Y3ScIn4O12 (R3)

Y3ScIn4O12 was modelled from In2O3 (R-3c) by replacing 50% of the In by Ga in an ordered pattern, then replacing Ga by Sc, then replacing 75% of the Sc by Y in an ordered pattern.

Quantum ESPRESSO relaxed the cell in PBE, with GBRV 1.5 ultrasoft PBE pseudopotentials, cutoffs of 50 Ry for the orbitals and 400 Ry for the density, and Gaussian smearing of 0.02 eV. A copy was also relaxed with the machine-learned potential SevenNet-0.

Computing times, on virtual CPUs of a shared server
Method | k-points | One run
PBE (Quantum ESPRESSO) | 4×4×4 | 4.4 min on 8 CPUs
SevenNet-0 | n/a | under 1 s on 1 CPU
One run is the wall time to compute the 20-atom cell from scratch, at fixed geometry with those k-points, plus any analysis of its bands, orbitals and charges, which differs between methods.

data_Y3ScIn4O12
_symmetry_space_group_name_H-M 'R3'
_symmetry_Int_Tables_number 146
_cell_length_a 5.626
_cell_length_b 5.626
_cell_length_c 29.816
_cell_angle_alpha 90
_cell_angle_beta 90
_cell_angle_gamma 120
loop_
_atom_site_label
_atom_site_fract_x
_atom_site_fract_y
_atom_site_fract_z
O1 0.3709 0.051 0.2069
O2 0.0329 0.3789 0.0425
O3 0.0318 0.6515 0.2916
O4 0.3106 0.3029 0.1264
Y1 0 0 0.3207
Sc1 0 0 0.8229
In1 0 0 0.43
In2 0 0 0.9275
In3 0 0 0.1773
In4 0 0 0.6787
Y2 0 0 0.0712
Y3 0 0 0.5693

At 0 K, SevenNet-0 finds no imaginary vibration in a supercell of 80 atoms. Its PBE energy of mixing from ScInO3 and YInO3 in the R3c structure is +8 meV/atom.

Property | Method and value
Band gap (eV) | PBE gives 2.58
Formation energy (eV/atom) | PBE gives −2.521, SevenNet-0 gives −2.558
Volume per atom (Å³) | PBE gives 13.62, SevenNet-0 gives 13.77
Bulk modulus (GPa) | SevenNet-0 gives 143

In PBE the gap is indirect; the valence edge is mainly O p; the conduction edge is mainly In s, O s and O p.